Relaxed structures: Hf2TiC3

In Hf2TiC3, one C atom in 24 (site 3 of 4) was replaced by B, Si or P. All runs used one cell of 48 atoms, in which the atoms and the lattice relaxed.

Hf2TiC3 (P-3m1), relaxed in HSE06:
{"group": "P-3m1", "cell": {"a": 3.213, "c": 15.671}, "sites": [["C", "1a", 0, 0, 0], ["C", "1b", 0, 0, 0.5], ["C", "2d", "1/3", "2/3", 0.1548], ["C", "2d", "1/3", "2/3", 0.6727], ["Hf", "2c", 0, 0, 0.241], ["Hf", "2d", "1/3", "2/3", 0.4137], ["Ti", "2d", "1/3", "2/3", 0.9227]]}

B substituting for C (site 3 of 4) in Hf2TiC3 (P-3m1), 1 in 24, relaxed in r2SCAN:
{"group": "P3m1", "cell": {"a": 6.445, "c": 15.712}, "sites": [["B", "1a", 0, 0, 0.6723], ["C", "1a", 0, 0, 0.156], ["C", "1b", "1/3", "2/3", 0.3275], ["C", "1b", "1/3", "2/3", 0.844], ["C", "1c", "2/3", "1/3", 0.0001], ["C", "1c", "2/3", "1/3", 0.4999], ["C", "3d", 0.1667, 0.3334, 0.0005], ["C", "3d", 0.167, 0.3341, 0.499], ["C", "3d", 0.3334, 0.1667, 0.3273], ["C", "3d", 0.3343, 0.1672, 0.8451], ["C", "3d", 0.5, 0, 0.6722], ["C", "3d", 0.5001, 0.0002, 0.1559], ["Hf", "1a", 0, 0, 0.4136], ["Hf", "1b", "1/3", "2/3", 0.5864], ["Hf", "1c", "2/3", "1/3", 0.2413], ["Hf", "1c", "2/3", "1/3", 0.758], ["Hf", "3d", 0.0012, 0.5006, 0.413], ["Hf", "3d", 0.1666, 0.3332, 0.2412], ["Hf", "3d", 0.1686, 0.3372, 0.7603], ["Hf", "3d", 0.3369, 0.1685, 0.5846], ["Ti", "1a", 0, 0, 0.9228], ["Ti", "1b", "1/3", "2/3", 0.0775], ["Ti", "3d", 0.3329, 0.1664, 0.0779], ["Ti", "3d", 0.5013, 0.0027, 0.9232]]}

B substituting for C (site 3 of 4) in Hf2TiC3 (P-3m1), 1 in 24, relaxed in PBEsol:
{"group": "P3m1", "cell": {"a": 6.397, "c": 15.594}, "sites": [["B", "1a", 0, 0, 0.6726], ["C", "1a", 0, 0, 0.1553], ["C", "1b", "1/3", "2/3", 0.3272], ["C", "1b", "1/3", "2/3", 0.8448], ["C", "1c", "2/3", "1/3", 0.0002], ["C", "1c", "2/3", "1/3", 0.4999], ["C", "3d", 0.1667, 0.3334, 0.0004], ["C", "3d", 0.167, 0.334, 0.4991], ["C", "3d", 0.3334, 0.1667, 0.3271], ["C", "3d", 0.3342, 0.1671, 0.8457], ["C", "3d", 0.5, 0, 0.6725], ["C", "3d", 0.5001, 0.0001, 0.1552], ["Hf", "1a", 0, 0, 0.4134], ["Hf", "1b", "1/3", "2/3", 0.5865], ["Hf", "1c", "2/3", "1/3", 0.2409], ["Hf", "1c", "2/3", "1/3", 0.7585], ["Hf", "3d", 0.0011, 0.5006, 0.4128], ["Hf", "3d", 0.1666, 0.3332, 0.2407], ["Hf", "3d", 0.1688, 0.3375, 0.7609], ["Hf", "3d", 0.3372, 0.1686, 0.5846], ["Ti", "1a", 0, 0, 0.9231], ["Ti", "1b", "1/3", "2/3", 0.0773], ["Ti", "3d", 0.3329, 0.1665, 0.0776], ["Ti", "3d", 0.5012, 0.0025, 0.9235]]}

B substituting for C (site 3 of 4) in Hf2TiC3 (P-3m1), 1 in 24, relaxed in HSE06:
{"group": "P3m1", "cell": {"a": 6.434, "c": 15.692}, "sites": [["B", "1a", 0, 0, 0.6727], ["C", "1a", 0, 0, 0.1548], ["C", "1b", "1/3", "2/3", 0.327], ["C", "1b", "1/3", "2/3", 0.8451], ["C", "1c", "2/3", "1/3", 0.0001], ["C", "1c", "2/3", "1/3", 0.4998], ["C", "3d", 0.1667, 0.3335, 0.0005], ["C", "3d", 0.167, 0.3341, 0.499], ["C", "3d", 0.3334, 0.1667, 0.3268], ["C", "3d", 0.3343, 0.1671, 0.8463], ["C", "3d", 0.5, 0, 0.6727], ["C", "3d", 0.5001, 0.0002, 0.1548], ["Hf", "1a", 0, 0, 0.4134], ["Hf", "1b", "1/3", "2/3", 0.5866], ["Hf", "1c", "2/3", "1/3", 0.2408], ["Hf", "1c", "2/3", "1/3", 0.7583], ["Hf", "3d", 0.0012, 0.5006, 0.4128], ["Hf", "3d", 0.1666, 0.3333, 0.2408], ["Hf", "3d", 0.1687, 0.3375, 0.7609], ["Hf", "3d", 0.3371, 0.1685, 0.5846], ["Ti", "1a", 0, 0, 0.9231], ["Ti", "1b", "1/3", "2/3", 0.0772], ["Ti", "3d", 0.3327, 0.1664, 0.0777], ["Ti", "3d", 0.5014, 0.0029, 0.9236]]}

Si substituting for C (site 3 of 4) in Hf2TiC3 (P-3m1), 1 in 24, relaxed in r2SCAN:
{"group": "P3m1", "cell": {"a": 6.475, "c": 15.823}, "sites": [["C", "1a", 0, 0, 0.1562], ["C", "1b", "1/3", "2/3", 0.3261], ["C", "1b", "1/3", "2/3", 0.848], ["C", "1c", "2/3", "1/3", 0.0013], ["C", "1c", "2/3", "1/3", 0.4958], ["C", "3d", 0.1664, 0.3327, 0.0017], ["C", "3d", 0.1675, 0.3351, 0.4972], ["C", "3d", 0.3332, 0.1666, 0.3263], ["C", "3d", 0.3359, 0.1679, 0.8468], ["C", "3d", 0.5, 0.0001, 0.6721], ["C", "3d", 0.5001, 0.0002, 0.1561], ["Hf", "1a", 0, 0, 0.4112], ["Hf", "1b", "1/3", "2/3", 0.5866], ["Hf", "1c", "2/3", "1/3", 0.2404], ["Hf", "1c", "2/3", "1/3", 0.7575], ["Hf", "3d", 0.003, 0.5015, 0.41], ["Hf", "3d", 0.1665, 0.3331, 0.2401], ["Hf", "3d", 0.1739, 0.3477, 0.7663], ["Hf", "3d", 0.3472, 0.1736, 0.5788], ["Si", "1a", 0, 0, 0.6726], ["Ti", "1a", 0, 0, 0.9255], ["Ti", "1b", "1/3", "2/3", 0.0781], ["Ti", "3d", 0.3323, 0.1662, 0.0789], ["Ti", "3d", 0.5031, 0.0063, 0.9259]]}

Si substituting for C (site 3 of 4) in Hf2TiC3 (P-3m1), 1 in 24, relaxed in PBEsol:
{"group": "P3m1", "cell": {"a": 6.426, "c": 15.703}, "sites": [["C", "1a", 0, 0, 0.1555], ["C", "1b", "1/3", "2/3", 0.3257], ["C", "1b", "1/3", "2/3", 0.8493], ["C", "1c", "2/3", "1/3", 0.0015], ["C", "1c", "2/3", "1/3", 0.4954], ["C", "3d", 0.1664, 0.3328, 0.0017], ["C", "3d", 0.1675, 0.335, 0.4972], ["C", "3d", 0.3332, 0.1666, 0.3259], ["C", "3d", 0.3358, 0.1679, 0.8474], ["C", "3d", 0.5, 0, 0.6724], ["C", "3d", 0.5001, 0.0002, 0.1554], ["Hf", "1a", 0, 0, 0.411], ["Hf", "1b", "1/3", "2/3", 0.5865], ["Hf", "1c", "2/3", "1/3", 0.2399], ["Hf", "1c", "2/3", "1/3", 0.7582], ["Hf", "3d", 0.0029, 0.5015, 0.4097], ["Hf", "3d", 0.1665, 0.3331, 0.2397], ["Hf", "3d", 0.1742, 0.3483, 0.767], ["Hf", "3d", 0.3478, 0.1739, 0.5787], ["Si", "1a", 0, 0, 0.6729], ["Ti", "1a", 0, 0, 0.9257], ["Ti", "1b", "1/3", "2/3", 0.0779], ["Ti", "3d", 0.3324, 0.1662, 0.0787], ["Ti", "3d", 0.503, 0.0059, 0.9264]]}

Si substituting for C (site 3 of 4) in Hf2TiC3 (P-3m1), 1 in 24, relaxed in HSE06:
{"group": "P3m1", "cell": {"a": 6.463, "c": 15.804}, "sites": [["C", "1a", 0, 0, 0.155], ["C", "1b", "1/3", "2/3", 0.3257], ["C", "1b", "1/3", "2/3", 0.8491], ["C", "1c", "2/3", "1/3", 0.0012], ["C", "1c", "2/3", "1/3", 0.4957], ["C", "3d", 0.1664, 0.3327, 0.0017], ["C", "3d", 0.1675, 0.335, 0.4972], ["C", "3d", 0.3332, 0.1666, 0.3259], ["C", "3d", 0.3358, 0.1679, 0.8479], ["C", "3d", 0.5, 0.0001, 0.6726], ["C", "3d", 0.5001, 0.0002, 0.155], ["Hf", "1a", 0, 0, 0.411], ["Hf", "1b", "1/3", "2/3", 0.5867], ["Hf", "1c", "2/3", "1/3", 0.2399], ["Hf", "1c", "2/3", "1/3", 0.7578], ["Hf", "3d", 0.003, 0.5015, 0.4099], ["Hf", "3d", 0.1666, 0.3331, 0.2398], ["Hf", "3d", 0.174, 0.3479, 0.7669], ["Hf", "3d", 0.3472, 0.1736, 0.5788], ["Si", "1a", 0, 0, 0.673], ["Ti", "1a", 0, 0, 0.9258], ["Ti", "1b", "1/3", "2/3", 0.0778], ["Ti", "3d", 0.3322, 0.1661, 0.0787], ["Ti", "3d", 0.5032, 0.0065, 0.9262]]}

P substituting for C (site 3 of 4) in Hf2TiC3 (P-3m1), 1 in 24, relaxed in r2SCAN:
{"group": "P3m1", "cell": {"a": 6.476, "c": 15.787}, "sites": [["C", "1a", 0, 0, 0.1561], ["C", "1b", "1/3", "2/3", 0.3265], ["C", "1b", "1/3", "2/3", 0.8479], ["C", "1c", "2/3", "1/3", 0.001], ["C", "1c", "2/3", "1/3", 0.4961], ["C", "3d", 0.1665, 0.3329, 0.0012], ["C", "3d", 0.1671, 0.3343, 0.4981], ["C", "3d", 0.3333, 0.1667, 0.3266], ["C", "3d", 0.3348, 0.1674, 0.8459], ["C", "3d", 0.5, 0, 0.156], ["C", "3d", 0.5, 0.0001, 0.6722], ["Hf", "1a", 0, 0, 0.4112], ["Hf", "1b", "1/3", "2/3", 0.5862], ["Hf", "1c", "2/3", "1/3", 0.2403], ["Hf", "1c", "2/3", "1/3", 0.7583], ["Hf", "3d", 0.0023, 0.5012, 0.4102], ["Hf", "3d", 0.1666, 0.3331, 0.2402], ["Hf", "3d", 0.1732, 0.3464, 0.7655], ["Hf", "3d", 0.346, 0.173, 0.5796], ["P", "1a", 0, 0, 0.6726], ["Ti", "1a", 0, 0, 0.9253], ["Ti", "1b", "1/3", "2/3", 0.0783], ["Ti", "3d", 0.3326, 0.1663, 0.0788], ["Ti", "3d", 0.5022, 0.0045, 0.9258]]}

P substituting for C (site 3 of 4) in Hf2TiC3 (P-3m1), 1 in 24, relaxed in PBEsol:
{"group": "P3m1", "cell": {"a": 6.428, "c": 15.667}, "sites": [["C", "1a", 0, 0, 0.1553], ["C", "1b", "1/3", "2/3", 0.326], ["C", "1b", "1/3", "2/3", 0.8492], ["C", "1c", "2/3", "1/3", 0.0013], ["C", "1c", "2/3", "1/3", 0.4957], ["C", "3d", 0.1665, 0.3329, 0.0013], ["C", "3d", 0.1672, 0.3344, 0.498], ["C", "3d", 0.3333, 0.1666, 0.3262], ["C", "3d", 0.3349, 0.1674, 0.8466], ["C", "3d", 0.5, 0, 0.1553], ["C", "3d", 0.5, 0.0001, 0.6724], ["Hf", "1a", 0, 0, 0.4111], ["Hf", "1b", "1/3", "2/3", 0.5862], ["Hf", "1c", "2/3", "1/3", 0.24], ["Hf", "1c", "2/3", "1/3", 0.7589], ["Hf", "3d", 0.0022, 0.5011, 0.4101], ["Hf", "3d", 0.1666, 0.3331, 0.2398], ["Hf", "3d", 0.1732, 0.3465, 0.7659], ["Hf", "3d", 0.3461, 0.1731, 0.5798], ["P", "1a", 0, 0, 0.6728], ["Ti", "1a", 0, 0, 0.9255], ["Ti", "1b", "1/3", "2/3", 0.0781], ["Ti", "3d", 0.3327, 0.1663, 0.0785], ["Ti", "3d", 0.5021, 0.0041, 0.9261]]}

P substituting for C (site 3 of 4) in Hf2TiC3 (P-3m1), 1 in 24, relaxed in HSE06:
{"group": "P3m1", "cell": {"a": 6.465, "c": 15.763}, "sites": [["C", "1a", 0, 0, 0.1549], ["C", "1b", "1/3", "2/3", 0.326], ["C", "1b", "1/3", "2/3", 0.8489], ["C", "1c", "2/3", "1/3", 0.0008], ["C", "1c", "2/3", "1/3", 0.4961], ["C", "3d", 0.1665, 0.3329, 0.0012], ["C", "3d", 0.1671, 0.3342, 0.4982], ["C", "3d", 0.3333, 0.1667, 0.3262], ["C", "3d", 0.3347, 0.1674, 0.847], ["C", "3d", 0.5, 0.0001, 0.6726], ["C", "3d", 0.5001, 0.0001, 0.1549], ["Hf", "1a", 0, 0, 0.4111], ["Hf", "1b", "1/3", "2/3", 0.5864], ["Hf", "1c", "2/3", "1/3", 0.24], ["Hf", "1c", "2/3", "1/3", 0.7585], ["Hf", "3d", 0.0023, 0.5011, 0.4101], ["Hf", "3d", 0.1666, 0.3331, 0.2398], ["Hf", "3d", 0.1733, 0.3465, 0.766], ["Hf", "3d", 0.346, 0.173, 0.5797], ["P", "1a", 0, 0, 0.673], ["Ti", "1a", 0, 0, 0.9255], ["Ti", "1b", "1/3", "2/3", 0.078], ["Ti", "3d", 0.3324, 0.1662, 0.0785], ["Ti", "3d", 0.5024, 0.0047, 0.9261]]}
